Relaxed structures from a DFT study of H on O's site in BeO (P63mc)

They can include metastable forms and reference structures, such as a clean host or a free molecule. Learned potentials proposed many of the starting structures, and made any amorphous part.

A periodic cell (Be52HO51, charge +1), relaxed in r2SCAN:
104
Lattice="6.7271 6.991 0 -2.6908 9.3213 0 4.0363 2.3303 8.741" pbc="T T T"
O 1.341 3.874 1.643
O 4.035 3.883 1.644
O -0.001 6.214 1.643
O 2.694 6.215 1.643
O 5.389 6.225 1.643
O 1.345 8.548 1.643
O 4.05 8.545 1.643
O -1.352 8.556 1.643
O -0.011 10.878 1.643
O 2.695 10.875 1.645
O 5.388 10.864 1.642
O 4.037 13.209 1.644
H 6.728 8.546 1.674
Be 2.697 3.111 2.187
Be 4.028 5.426 2.181
Be 1.349 5.451 2.18
Be 5.275 7.706 2.222
Be 0.009 7.759 2.181
Be 2.678 7.767 2.18
Be -1.235 10.036 2.223
Be 1.361 10.098 2.181
Be 4.033 10.102 2.186
Be 6.729 10.223 2.223
Be 2.692 12.43 2.18
Be 5.377 12.441 2.18
Be 4.037 14.754 2.186
O 2.692 3.107 3.833
O 1.345 5.437 3.826
O 4.039 5.439 3.83
O -0.001 7.768 3.827
O 2.694 7.771 3.826
O 5.386 7.77 3.817
O 8.068 7.77 3.817
O 1.344 10.099 3.827
O 4.036 10.098 3.828
O 6.728 10.093 3.817
O 2.691 12.429 3.831
O 5.382 12.423 3.826
O 4.038 14.758 3.829
Be 1.353 3.89 4.369
Be 4.04 3.885 4.362
Be 2.689 6.218 4.362
Be 5.387 6.205 4.369
Be 1.345 8.545 4.366
Be 6.727 8.545 4.368
Be 4.028 8.553 4.373
Be 0.008 10.879 4.369
Be 2.69 10.875 4.365
Be 5.372 10.878 4.374
Be 4.039 13.202 4.363
Be 6.726 13.205 4.366
Be 5.382 15.524 4.372
O 4.037 3.886 6.026
O 2.691 6.217 6.012
O 5.385 6.217 6.012
O 1.345 8.546 6.013
O 4.039 8.544 6.014
O 6.728 8.547 6.008
O 9.417 8.544 6.012
O 2.691 10.874 6.015
O 5.382 10.874 6.015
O 8.071 10.875 6.012
O 4.038 13.207 6.014
O 6.727 13.207 6.014
O 5.383 15.538 6.013
Be 2.678 3.1 6.525
Be 4.036 5.455 6.524
Be 2.689 7.771 6.547
Be 5.384 7.771 6.55
Be 8.071 7.766 6.55
Be 1.346 10.094 6.548
Be 4.037 10.096 6.55
Be 6.724 10.099 6.55
Be 2.706 12.421 6.525
Be 5.385 12.429 6.549
Be 8.07 12.433 6.545
Be 4.041 14.76 6.548
Be 6.729 14.759 6.549
O 4.037 5.436 8.203
O 6.727 5.437 8.201
O 2.693 7.765 8.2
O 5.383 7.765 8.2
O 8.075 7.771 8.2
O 4.034 10.099 8.201
O 6.729 10.099 8.2
O 9.42 10.1 8.204
O 2.688 12.43 8.206
O 5.38 12.429 8.202
O 8.073 12.427 8.199
O 6.727 14.758 8.2
O 8.072 17.089 8.201
Be 4.036 3.886 8.51
Be 5.391 6.218 8.728
Be 4.037 8.544 8.73
Be 6.727 8.545 8.731
Be 9.42 8.536 8.728
Be 2.689 10.865 8.728
Be 5.381 10.875 8.73
Be 8.064 10.881 8.727
Be 4.044 13.212 8.727
Be 6.726 13.208 8.731
Be 9.408 13.21 8.727
Be 5.385 15.537 8.731
Be 8.072 15.532 8.731

A periodic cell (Be52HO51, charge -1), relaxed in r2SCAN:
104
Lattice="6.7271 6.991 0 -2.6908 9.3213 0 4.0363 2.3303 8.741" pbc="T T T"
Be 1.346 3.861 0.01
Be 5.395 6.223 0.011
Be 2.719 10.866 0.005
Be 0.043 1.528 0.051
O 3.947 8.488 1.548
O 1.348 3.866 1.64
O 4.05 3.879 1.639
O 0.016 6.228 1.63
O 2.686 6.188 1.634
O 5.39 6.222 1.64
O -1.336 8.535 1.624
O 1.341 8.537 1.626
O 0.026 10.871 1.627
O 2.718 10.864 1.639
O 5.39 10.981 1.55
O 4.04 13.223 1.629
Be 2.682 7.745 2.15
Be -1.38 10.122 2.099
Be 5.392 12.45 2.148
Be 2.684 3.1 2.163
Be 1.341 5.406 2.169
Be 4.056 5.446 2.168
Be 0.006 7.775 2.163
Be 5.431 7.936 2.182
Be 4.196 10.007 2.183
Be 6.61 9.967 2.184
Be 1.376 10.095 2.161
Be 2.712 12.408 2.163
Be 4.03 14.78 2.163
H 5.523 9.24 2.571
O 2.714 3.101 3.821
O 1.362 5.439 3.826
O 4.046 5.419 3.825
O 0.011 7.766 3.818
O 2.703 7.76 3.817
O 8.073 7.767 3.799
O 1.355 10.094 3.817
O 2.709 12.42 3.821
O 5.397 12.421 3.813
O 4.05 14.744 3.823
O 5.392 7.707 3.896
O 4.04 10.099 3.857
O 6.786 10.116 3.898
Be 4.053 3.871 4.348
Be 2.709 6.209 4.348
Be 1.359 8.543 4.343
Be 0.003 10.869 4.336
Be 2.705 10.865 4.348
Be 4.056 13.195 4.347
Be 6.739 13.2 4.345
Be 5.387 15.537 4.338
Be 1.376 3.884 4.364
Be 5.393 6.188 4.366
Be 4.06 8.531 4.36
Be 6.732 8.537 4.359
Be 5.408 10.865 4.361
O 4.055 3.873 6.001
O 2.708 6.211 6.003
O 5.393 6.187 6.024
O 1.356 8.541 5.996
O 4.049 8.536 6.013
O 6.742 8.53 6.021
O 9.426 8.538 5.999
O 2.699 10.87 6.006
O 5.394 10.876 6.013
O 8.101 10.873 6.02
O 4.055 13.196 6.003
O 6.743 13.202 5.998
O 5.396 15.531 6.001
Be 2.716 3.102 6.548
Be 5.394 7.748 6.542
Be 2.703 7.768 6.533
Be 8.086 7.762 6.544
Be 1.354 10.097 6.535
Be 4.048 10.092 6.535
Be 6.74 10.089 6.529
Be 2.706 12.422 6.538
Be 5.401 12.424 6.543
Be 8.089 12.424 6.54
Be 4.051 14.749 6.544
Be 6.741 14.753 6.537
Be 4.049 5.417 6.553
O 4.048 5.42 8.195
O 6.745 5.429 8.191
O 2.699 7.784 8.164
O 5.388 7.751 8.193
O 8.085 7.761 8.194
O 4.048 10.091 8.183
O 6.721 10.076 8.165
O 9.44 10.091 8.192
O 2.723 12.414 8.177
O 5.405 12.424 8.189
O 8.084 12.425 8.174
O 6.74 14.755 8.187
O 8.081 17.089 8.183
Be 4.047 8.54 8.721
Be 6.733 8.529 8.727
Be 2.701 10.87 8.722
Be 5.392 10.868 8.719
Be 8.069 10.856 8.698
Be 4.055 13.199 8.729
Be 9.43 13.219 8.702
Be 5.395 15.53 8.737
Be 8.081 15.54 8.723

A periodic cell (Be52HO51, charge -3), relaxed in r2SCAN:
104
Lattice="6.7271 6.991 0 -2.6908 9.3213 0 4.0363 2.3303 8.741" pbc="T T T"
Be 1.345 8.539 0.002
Be -1.349 8.572 0.007
Be -0.023 10.866 0.012
Be 2.698 10.87 0.017
Be 1.346 13.209 0.014
Be 4.042 13.224 0.004
O 3.835 8.585 1.544
O 5.219 11.05 1.532
O 1.329 3.801 1.618
O -0.002 6.209 1.645
O 2.674 6.187 1.642
O 5.428 6.278 1.623
O 2.655 10.904 1.642
O 4.009 13.271 1.647
O 4.04 3.903 1.655
O -1.323 8.53 1.65
O 1.301 8.536 1.653
O 0.029 10.86 1.65
Be 5.93 7.957 1.882
Be 6.876 9.49 1.871
Be 4.152 10.035 2.141
Be 2.675 3.084 2.183
Be 1.317 5.36 2.163
Be 4.07 5.5 2.167
Be -0.003 7.755 2.186
Be 2.685 7.768 2.154
Be 1.366 10.092 2.178
Be 2.697 12.431 2.173
Be 5.358 12.433 2.163
Be 4.037 14.813 2.19
Be -1.342 10.095 2.268
H 5.687 9.175 2.418
Be 6.736 8.548 3.743
O 2.718 3.091 3.835
O 1.365 5.423 3.819
O 4.055 5.43 3.824
O 0.025 7.73 3.843
O 2.695 7.761 3.825
O 1.392 10.085 3.836
O 4.064 10.088 3.832
O 2.714 12.425 3.832
O 5.39 12.427 3.831
O 4.059 14.751 3.848
O 5.525 17.001 3.937
O 5.38 7.714 4.013
O 6.775 10.13 4.034
Be 4.05 3.88 4.34
Be 2.705 6.216 4.333
Be 4.1 8.522 4.349
Be 2.736 10.855 4.343
Be 1.346 3.857 4.383
Be 5.411 6.235 4.386
Be 1.366 8.532 4.357
Be 5.434 10.834 4.358
Be 0.035 10.854 4.393
Be 4.062 13.201 4.358
Be 6.741 13.173 4.353
Be 5.41 15.515 4.408
O 4.049 3.883 5.984
O 2.693 6.226 5.98
O 5.404 6.175 6.039
O 1.344 8.543 6.014
O 9.447 8.538 6.029
O 4.03 8.556 6.037
O 2.7 10.874 6.006
O 5.365 10.886 6.045
O 8.107 10.897 6.03
O 4.047 13.198 6.013
O 6.733 13.198 6.011
O 5.395 15.506 6.055
O 6.752 8.524 6.194
Be 2.69 3.105 6.526
Be 4.043 5.447 6.514
Be 2.706 7.778 6.539
Be 5.421 7.773 6.516
Be 6.735 10.058 6.512
Be 2.694 12.428 6.541
Be 8.084 12.425 6.545
Be 8.059 7.777 6.556
Be 1.357 10.102 6.551
Be 4.045 10.095 6.555
Be 5.387 12.415 6.558
Be 4.043 14.747 6.569
Be 6.735 14.748 6.563
O 4.016 5.487 8.104
O 9.372 10.078 8.114
O 6.731 5.428 8.211
O 2.68 7.807 8.164
O 5.361 7.754 8.223
O 8.095 7.751 8.237
O 4.029 10.102 8.206
O 6.693 10.1 8.191
O 2.698 12.425 8.16
O 5.378 12.43 8.206
O 8.055 12.445 8.159
O 6.735 14.762 8.211
O 8.08 17.102 8.193
Be 3.956 3.93 8.715
Be 5.348 6.197 8.728
Be 4.029 8.538 8.734
Be 6.718 8.543 8.708
Be 9.421 8.577 8.735
Be 8.044 10.88 8.735
Be 9.397 13.221 8.737

A periodic cell (Be52HO51, charge -2, atomic moments summing to 0.6 μB), relaxed in r2SCAN:
104
Lattice="6.7271 6.991 0 -2.6908 9.3213 0 4.0363 2.3303 8.741" pbc="T T T"
Be -0.062 1.592 0.026
Be -1.353 8.568 0.004
Be -0.014 10.866 0.007
Be 2.71 10.864 0.013
O 3.912 8.507 1.546
O 5.335 11.007 1.54
O 1.342 3.843 1.617
O 4.044 3.888 1.638
O 0.006 6.223 1.629
O 2.677 6.184 1.631
O 5.4 6.236 1.624
O -1.338 8.549 1.646
O 1.323 8.536 1.634
O 0.019 10.865 1.643
O 2.689 10.879 1.635
O 4.028 13.24 1.634
Be 6.686 9.719 2.043
Be 2.683 7.752 2.146
Be 5.621 7.988 2.072
Be 2.671 3.091 2.167
Be 1.326 5.382 2.158
Be 4.061 5.465 2.161
Be -0.004 7.771 2.169
Be 4.231 9.989 2.173
Be -1.395 10.138 2.215
Be 1.374 10.095 2.166
Be 2.706 12.411 2.161
Be 5.379 12.437 2.151
Be 4.03 14.797 2.17
H 5.551 9.235 2.577
O 2.715 3.093 3.826
O 1.361 5.431 3.815
O 4.046 5.42 3.818
O 0.017 7.748 3.827
O 2.698 7.758 3.813
O 1.375 10.087 3.826
O 2.71 12.419 3.821
O 5.394 12.429 3.82
O 4.055 14.745 3.832
O 5.379 7.7 3.934
O 8.151 7.716 3.898
O 4.051 10.092 3.854
O 6.783 10.131 3.958
Be 4.051 3.871 4.339
Be 2.703 6.21 4.333
Be 1.363 8.535 4.347
Be 4.073 8.521 4.349
Be 6.749 8.533 4.264
Be 2.721 10.86 4.344
Be 4.053 13.195 4.349
Be 6.741 13.187 4.347
Be 1.363 3.875 4.365
Be 5.396 6.201 4.365
Be 0.029 10.858 4.365
Be 5.424 10.858 4.352
Be 5.402 15.515 4.376
O 4.05 3.877 5.988
O 2.698 6.218 5.983
O 5.398 6.187 6.02
O 1.35 8.541 6.002
O 4.041 8.546 6.019
O 6.747 8.526 6.03
O 9.439 8.537 6.012
O 2.697 10.874 6.01
O 5.381 10.88 6.025
O 8.101 10.883 6.019
O 4.046 13.196 6.009
O 6.735 13.197 6.005
O 5.393 15.511 6.03
Be 2.703 3.103 6.53
Be 4.045 5.434 6.521
Be 2.704 7.771 6.531
Be 5.4 7.759 6.525
Be 8.079 7.763 6.54
Be 1.356 10.097 6.546
Be 4.043 10.098 6.543
Be 6.737 10.081 6.514
Be 2.692 12.428 6.549
Be 8.087 12.424 6.539
Be 6.738 14.748 6.55
Be 5.388 12.42 6.551
Be 4.042 14.745 6.557
O 4.036 5.468 8.126
O 9.399 10.075 8.137
O 6.736 5.427 8.2
O 2.689 7.797 8.158
O 5.379 7.762 8.19
O 8.077 7.758 8.197
O 4.031 10.106 8.193
O 6.706 10.08 8.163
O 2.684 12.434 8.187
O 5.386 12.427 8.198
O 8.071 12.431 8.163
O 6.737 14.756 8.195
O 8.078 17.094 8.188
Be 5.365 6.197 8.731
Be 4.034 8.546 8.721
Be 6.723 8.537 8.722
Be 9.422 8.562 8.739
Be 5.384 10.869 8.726
Be 8.064 10.863 8.711
Be 9.42 13.217 8.716
Be 5.387 15.531 8.738
Be 8.079 15.545 8.733

A periodic cell (Be52HO51, atomic moments summing to 0.5 μB), relaxed in r2SCAN:
104
Lattice="6.7271 6.991 0 -2.6908 9.3213 0 4.0363 2.3303 8.741" pbc="T T T"
Be 1.335 3.861 0.013
Be 2.689 6.209 0
Be 5.392 6.235 0.011
Be 2.701 10.878 0
Be 5.384 10.866 0.002
H 0.305 1.374 1.281
O 4.028 3.9 1.647
O -0.002 6.208 1.65
O -1.334 8.535 1.626
O 1.339 8.543 1.643
O 4.001 8.547 1.644
O 0.017 10.877 1.626
O 2.69 10.884 1.65
O 5.359 10.905 1.646
O 4.022 13.23 1.645
O 1.295 3.831 1.669
O 2.681 6.203 1.653
O 5.396 6.287 1.666
Be -1.289 10.069 2.124
Be 2.675 3.105 2.181
Be 1.331 5.415 2.186
Be 4.041 5.458 2.185
Be 0.003 7.759 2.179
Be 2.67 7.76 2.182
Be 1.355 10.097 2.175
Be 4.041 10.096 2.186
Be 2.684 12.439 2.179
Be 5.368 12.45 2.18
Be 4.03 14.788 2.18
Be 5.325 7.862 2.28
Be 6.619 10.103 2.283
O 2.683 3.111 3.831
O 1.342 5.444 3.835
O 4.029 5.438 3.834
O -0.008 7.774 3.829
O 2.676 7.77 3.835
O 8.052 7.781 3.785
O 1.335 10.099 3.823
O 4.03 10.1 3.838
O 2.687 12.433 3.83
O 5.375 12.44 3.829
O 4.027 14.772 3.828
O 5.333 7.75 3.899
O 6.721 10.15 3.901
Be 6.698 8.562 4.329
Be 1.348 3.902 4.387
Be 4.03 3.885 4.358
Be 2.685 6.219 4.37
Be 5.368 6.206 4.386
Be 1.335 8.547 4.368
Be 4.011 8.551 4.395
Be -0.013 10.879 4.35
Be 2.683 10.872 4.353
Be 5.362 10.895 4.392
Be 4.038 13.219 4.352
Be 6.722 13.212 4.368
Be 5.371 15.547 4.354
O 4.041 3.88 6.01
O 2.694 6.216 6.022
O 5.381 6.205 6.03
O 1.339 8.547 6.019
O 4.029 8.546 6.035
O 6.725 8.544 6.017
O 9.412 8.545 6.004
O 2.688 10.864 5.994
O 5.374 10.882 6.032
O 8.081 10.88 6.031
O 4.05 13.215 5.993
O 6.73 13.208 6.019
O 5.379 15.546 6.009
Be 2.692 3.103 6.541
Be 4.037 5.437 6.546
Be 1.341 10.101 6.544
Be 6.727 10.095 6.55
Be 2.72 12.414 6.496
Be 2.686 7.77 6.558
Be 5.383 7.764 6.556
Be 8.069 7.775 6.553
Be 4.033 10.097 6.555
Be 5.386 12.433 6.551
Be 8.076 12.431 6.556
Be 4.039 14.761 6.551
Be 6.722 14.764 6.55
O 2.756 12.394 8.111
O 4.039 5.414 8.202
O 6.73 5.436 8.205
O 2.689 7.762 8.205
O 5.382 7.751 8.215
O 8.081 7.776 8.212
O 4.049 10.083 8.201
O 6.737 10.091 8.203
O 9.441 10.103 8.198
O 5.405 12.426 8.2
O 8.079 12.428 8.204
O 6.729 14.762 8.203
O 8.074 17.095 8.199
Be 4.117 3.836 8.589
Be 4.038 8.535 8.739
Be 2.706 10.865 8.711
Be 5.391 10.87 8.731
Be 8.083 10.876 8.738
Be 4.057 13.199 8.711
Be 5.383 15.542 8.737
Be 8.072 15.541 8.736

A periodic cell (Be52HO51, charge -5), relaxed in r2SCAN:
104
Lattice="6.7271 6.991 0 -2.6908 9.3213 0 4.0363 2.3303 8.741" pbc="T T T"
Be 2.758 10.88 0.021
Be 1.352 13.212 0.02
Be 4.091 13.245 0.009
Be 5.409 6.27 0.062
Be 4.095 8.557 0.055
Be -1.759 8.944 0.187
Be 5.537 10.306 0.216
Be 6.406 8.37 0.333
H 0.854 1.98 1.005
O 1.4 3.947 1.62
O 0.166 10.905 1.595
O 4.039 3.869 1.671
O 5.286 6.12 1.72
O -0.004 6.229 1.675
O 2.668 6.221 1.684
O -1.359 8.499 1.723
O 1.326 8.544 1.675
O 3.918 8.535 1.717
O 2.73 10.876 1.672
O 5.341 10.921 1.722
O 4.029 13.215 1.673
Be 0.772 0.85 1.817
Be 6.637 9.636 1.842
Be 5.405 7.794 2.114
Be 2.628 3.047 2.155
Be 1.317 5.413 2.17
Be 3.983 5.404 2.209
Be -0.031 7.795 2.18
Be 2.646 7.76 2.211
Be 1.344 10.102 2.176
Be 4.065 10.089 2.22
Be 2.693 12.426 2.182
Be 5.397 12.419 2.175
Be 4.01 14.773 2.209
Be 6.791 8.567 3.667
O 2.68 3.093 3.839
O 1.339 5.444 3.841
O 1.359 10.091 3.841
O 2.696 12.424 3.841
O 4.004 5.417 3.862
O 5.312 7.736 3.856
O 0.005 7.758 3.866
O 2.661 7.766 3.865
O 4.034 10.095 3.871
O 5.384 12.448 3.854
O 4.029 14.757 3.854
O 8.104 7.729 4.031
O 6.715 10.137 3.993
Be 1.307 3.861 4.367
Be 4.017 3.868 4.371
Be 2.669 6.217 4.382
Be 5.386 6.243 4.365
Be 1.333 8.55 4.392
Be 4.055 8.534 4.393
Be -0.036 10.85 4.372
Be 2.693 10.855 4.379
Be 5.411 10.856 4.393
Be 4.053 13.218 4.364
Be 6.731 13.205 4.38
Be 5.381 15.566 4.399
O 4.053 3.887 5.996
O 2.681 6.238 5.995
O 5.431 6.229 5.982
O 4.05 8.547 6.025
O 9.454 8.546 6.022
O 1.342 8.56 6.032
O 2.702 10.852 5.995
O 5.381 10.908 6.049
O 8.092 10.911 6.016
O 4.081 13.23 5.978
O 6.754 13.216 6.034
O 5.408 15.515 6.068
O 6.745 8.562 6.222
Be 2.689 3.106 6.522
Be 4.067 5.487 6.527
Be 2.744 12.422 6.526
Be 2.717 7.786 6.624
Be 5.43 7.8 6.58
Be 8.063 7.797 6.563
Be 1.359 10.122 6.586
Be 4.06 10.104 6.628
Be 6.746 10.083 6.573
Be 5.402 12.432 6.58
Be 8.11 12.434 6.585
Be 4.052 14.77 6.566
Be 6.744 14.768 6.59
O 4.099 5.676 8.021
O 2.956 12.355 8.016
O 9.284 10.027 8.072
O 6.762 5.449 8.19
O 5.416 7.794 8.236
O 2.69 7.934 8.182
O 4.169 10.058 8.192
O 5.478 12.447 8.202
O 8.1 12.424 8.211
O 6.756 14.768 8.233
O 8.042 17.125 8.211
O 8.086 7.75 8.257
O 6.753 10.131 8.255
Be 5.376 6.234 8.731
Be 4.033 8.577 8.727
Be 6.737 8.566 8.731
Be 5.386 10.871 8.74
Be 4.069 13.193 8.74

A periodic cell (Be52HO51, charge -4, atomic moments summing to 0.6 μB), relaxed in r2SCAN:
104
Lattice="6.7271 6.991 0 -2.6908 9.3213 0 4.0363 2.3303 8.741" pbc="T T T"
Be 1.337 3.843 0.022
Be 0.025 6.232 0.008
Be 4.025 8.557 0.016
Be 0.031 10.843 0.017
Be 2.717 10.876 0.021
Be 5.409 10.859 0.017
Be 1.343 13.211 0.022
Be 4.061 13.255 0.027
Be 5.382 6.275 0.051
Be -0.248 1.535 0.195
Be -1.761 8.98 0.244
H 0.857 2.098 1.056
O 0.2 10.918 1.596
O 4.047 3.875 1.672
O 1.394 3.957 1.671
O 5.296 6.124 1.698
O 0.012 6.211 1.672
O 2.679 6.224 1.674
O -1.341 8.444 1.695
O 1.343 8.538 1.667
O 3.97 8.539 1.667
O 2.752 10.868 1.665
O 5.382 10.914 1.655
O 4.037 13.198 1.669
Be 7.333 8.026 1.763
Be 5.428 7.771 2.107
Be 6.771 9.943 2.12
Be 2.672 3.039 2.171
Be 1.344 5.444 2.191
Be 4 5.405 2.205
Be -0.026 7.796 2.177
Be 2.672 7.766 2.195
Be 1.351 10.095 2.181
Be 4.088 10.078 2.185
Be 2.699 12.418 2.183
Be 5.4 12.435 2.19
Be 4.033 14.795 2.209
Be 6.796 8.481 3.673
O 2.692 3.087 3.848
O 1.369 10.083 3.846
O 4.056 10.084 3.843
O 2.699 12.413 3.839
O 5.388 12.434 3.844
O 1.352 5.444 3.853
O 4.011 5.41 3.864
O 5.308 7.72 3.872
O 0.013 7.753 3.869
O 2.675 7.761 3.86
O 6.725 10.148 3.861
O 4.028 14.754 3.861
O 8.113 7.728 4.1
Be 1.329 3.858 4.362
Be 4.028 3.859 4.373
Be 2.687 6.211 4.383
Be 5.381 6.223 4.382
Be 1.338 8.546 4.386
Be 4.058 8.526 4.39
Be -0.023 10.841 4.388
Be 2.705 10.844 4.368
Be 5.408 10.853 4.38
Be 4.05 13.214 4.36
Be 6.735 13.206 4.376
Be 5.385 15.556 4.401
O 4.052 3.868 6.005
O 2.689 6.216 6.019
O 5.395 6.196 6.027
O 1.35 8.544 6.048
O 4.032 8.526 6.032
O 2.71 10.838 5.987
O 5.39 10.884 6.022
O 8.073 10.889 6.003
O 4.081 13.213 5.974
O 6.748 13.206 6.027
O 9.461 8.548 6.052
O 5.397 15.494 6.082
O 6.718 8.549 6.213
Be 2.683 3.101 6.533
Be 8.054 7.784 6.534
Be 2.757 12.395 6.526
Be 4.053 5.422 6.556
Be 2.705 7.771 6.582
Be 5.415 7.772 6.576
Be 1.367 10.122 6.597
Be 4.057 10.087 6.614
Be 6.729 10.064 6.571
Be 5.397 12.418 6.571
Be 8.082 12.419 6.564
Be 4.047 14.746 6.575
Be 6.733 14.758 6.59
O 2.957 12.34 8.021
O 4.017 5.485 8.135
O 9.286 10.096 8.104
O 6.743 5.435 8.204
O 5.384 7.724 8.241
O 2.688 7.781 8.221
O 8.08 7.752 8.243
O 4.177 10.003 8.172
O 6.736 10.112 8.241
O 5.469 12.426 8.194
O 8.084 12.446 8.204
O 6.749 14.766 8.235
O 8.048 17.122 8.225
Be 6.729 8.536 8.725
Be 5.366 10.856 8.737

A periodic cell (Be52HO51, atomic moments summing to 0.5 μB), relaxed in r2SCAN:
104
Lattice="6.7271 6.991 0 -2.6908 9.3213 0 4.0363 2.3303 8.741" pbc="T T T"
Be 1.324 3.876 0.035
Be -0.014 6.22 0.02
Be 2.678 6.223 0.023
Be 5.382 6.252 0.037
Be 1.336 8.557 0.01
Be 4.032 8.557 0.019
Be 2.683 10.893 0.017
Be 5.37 10.881 0.025
Be 1.331 13.231 0.018
Be 4.017 13.228 0.015
O 1.291 3.873 1.691
O 4.014 3.911 1.671
O -0.015 6.225 1.674
O 2.665 6.227 1.677
O 5.365 6.28 1.694
O -1.344 8.534 1.651
O 1.323 8.557 1.663
O 3.974 8.568 1.671
O 0.022 10.897 1.65
O 2.673 10.902 1.667
O 5.336 10.933 1.673
O 4.004 13.245 1.667
H 6.308 8.798 2.029
Be -1.321 10.096 2.079
Be 2.662 3.121 2.199
Be 1.322 5.447 2.213
Be 4.013 5.461 2.209
Be -0.011 7.776 2.2
Be 2.647 7.783 2.208
Be 1.34 10.112 2.196
Be 4.01 10.122 2.207
Be 2.669 12.453 2.202
Be 5.348 12.475 2.204
Be 4.017 14.8 2.2
Be 5.256 7.82 2.288
Be 6.628 10.197 2.291
O 2.67 3.123 3.849
O 8.023 7.807 3.779
O 1.318 10.116 3.844
O 4.009 14.791 3.847
O 1.325 5.459 3.863
O 4.013 5.456 3.858
O -0.027 7.794 3.85
O 2.661 7.785 3.862
O 5.328 7.776 3.903
O 4.017 10.116 3.858
O 6.704 10.153 3.907
O 2.669 12.45 3.852
O 5.357 12.459 3.854
Be 1.337 3.912 4.407
Be 4.013 3.902 4.383
Be 2.669 6.233 4.398
Be 5.353 6.226 4.409
Be 1.317 8.566 4.389
Be 3.997 8.568 4.414
Be 6.693 8.573 4.375
Be -0.035 10.896 4.366
Be 2.666 10.889 4.374
Be 5.348 10.911 4.41
Be 4.019 13.239 4.376
Be 6.705 13.233 4.391
Be 5.351 15.575 4.365
O 4.028 3.896 6.029
O 1.327 8.56 6.039
O 6.709 8.56 6.039
O 9.396 8.565 6.031
O 2.676 10.878 6.013
O 5.36 10.897 6.048
O 4.037 13.23 6.015
O 6.717 13.225 6.039
O 5.365 15.566 6.027
O 2.679 6.228 6.05
O 5.362 6.222 6.054
O 4.013 8.559 6.052
O 8.063 10.893 6.052
Be 2.701 12.431 6.518
Be 2.686 3.127 6.575
Be 4.022 5.441 6.584
Be 2.672 7.782 6.583
Be 5.364 7.779 6.58
Be 8.056 7.791 6.573
Be 1.327 10.116 6.562
Be 4.019 10.111 6.576
Be 6.711 10.114 6.575
Be 8.059 12.445 6.582
Be 5.373 12.45 6.572
Be 4.025 14.777 6.568
Be 6.707 14.781 6.569
O 2.754 12.402 8.126
O 4.029 5.42 8.248
O 6.719 5.455 8.222
O 2.673 7.777 8.229
O 5.368 7.77 8.234
O 8.07 7.795 8.229
O 4.032 10.096 8.219
O 6.72 10.105 8.224
O 9.437 10.123 8.24
O 5.388 12.442 8.217
O 8.064 12.441 8.23
O 6.71 14.778 8.223
O 8.058 17.11 8.216
Be 4.135 3.833 8.708
Be 2.688 10.882 8.739
Be 4.04 13.218 8.737

A periodic cell (Be52HO51, charge -2, atomic moments summing to 0.6 μB), relaxed in r2SCAN:
104
Lattice="6.7271 6.991 0 -2.6908 9.3213 0 4.0363 2.3303 8.741" pbc="T T T"
Be 1.325 3.863 0.011
Be 0.001 6.205 0.008
Be 5.38 6.208 0.009
Be 1.348 8.542 0
Be 4.053 8.53 0
Be -0.011 10.859 0.017
Be 2.696 10.86 0.008
Be 1.333 13.194 0.002
Be 4.032 13.195 0.004
H 0.774 2.054 1.01
O 5.341 6.146 1.647
O -1.377 8.535 1.604
O 1.345 8.539 1.647
O 4.051 8.528 1.644
O 5.424 10.833 1.637
O 0.098 10.894 1.612
O 4.041 13.18 1.647
O 4.038 3.869 1.65
O 1.382 3.962 1.659
O -0.008 6.228 1.657
O 2.691 6.226 1.656
O 2.728 10.853 1.652
Be 0.803 1.028 1.886
Be 2.669 3.063 2.17
Be 4.02 5.412 2.182
Be 1.347 5.462 2.188
Be 5.428 7.734 2.2
Be -0.043 7.82 2.176
Be 2.697 7.771 2.179
Be 6.802 10.031 2.218
Be 1.325 10.097 2.178
Be 4.077 10.066 2.18
Be 2.69 12.411 2.173
Be 5.396 12.407 2.176
Be 4.036 14.782 2.17
Be 6.735 8.52 3.742
O 2.679 3.095 3.835
O 4.013 5.414 3.839
O 1.339 5.45 3.843
O -0.011 7.764 3.834
O 2.675 7.767 3.837
O 1.351 10.087 3.833
O 4.045 10.087 3.834
O 2.687 12.416 3.826
O 5.375 12.428 3.828
O 4.023 14.751 3.829
O 5.294 7.713 3.877
O 6.721 10.178 3.882
O 8.093 7.733 3.959
Be 2.688 10.853 4.348
Be 4.036 13.209 4.347
Be 1.34 3.877 4.38
Be 4.016 3.863 4.352
Be 2.679 6.214 4.362
Be 5.37 6.206 4.376
Be 1.328 8.542 4.36
Be 4.033 8.531 4.384
Be -0.041 10.849 4.358
Be 5.385 10.87 4.385
Be 6.72 13.211 4.363
Be 5.364 15.559 4.372
O 4.037 3.872 5.995
O 2.68 6.215 6.006
O 5.381 6.197 6.017
O 1.334 8.532 6.021
O 4.018 8.539 6.032
O 9.428 8.538 6.032
O 2.691 10.845 5.989
O 5.368 10.877 6.03
O 8.076 10.878 6.027
O 4.043 13.197 5.99
O 6.725 13.194 6.019
O 5.377 15.507 6.044
O 6.71 8.544 6.163
Be 2.685 3.089 6.538
Be 4.034 5.436 6.524
Be 8.036 7.777 6.528
Be 1.334 10.092 6.549
Be 6.724 10.059 6.549
Be 2.706 12.401 6.496
Be 2.686 7.762 6.556
Be 5.404 7.773 6.552
Be 4.037 10.086 6.557
Be 5.378 12.419 6.557
Be 8.07 12.417 6.554
Be 4.031 14.75 6.554
Be 6.712 14.75 6.558
O 4.006 5.455 8.129
O 2.744 12.364 8.084
O 6.714 5.426 8.196
O 8.075 7.747 8.223
O 2.683 7.761 8.207
O 5.364 7.754 8.229
O 4.045 10.077 8.2
O 6.73 10.106 8.229
O 9.411 10.083 8.17
O 5.399 12.422 8.194
O 8.076 12.421 8.202
O 6.725 14.742 8.209
O 8.069 17.067 8.195
Be 4.104 3.841 8.653
Be 6.726 8.536 8.725
Be 2.688 10.868 8.733
Be 9.429 13.186 8.731
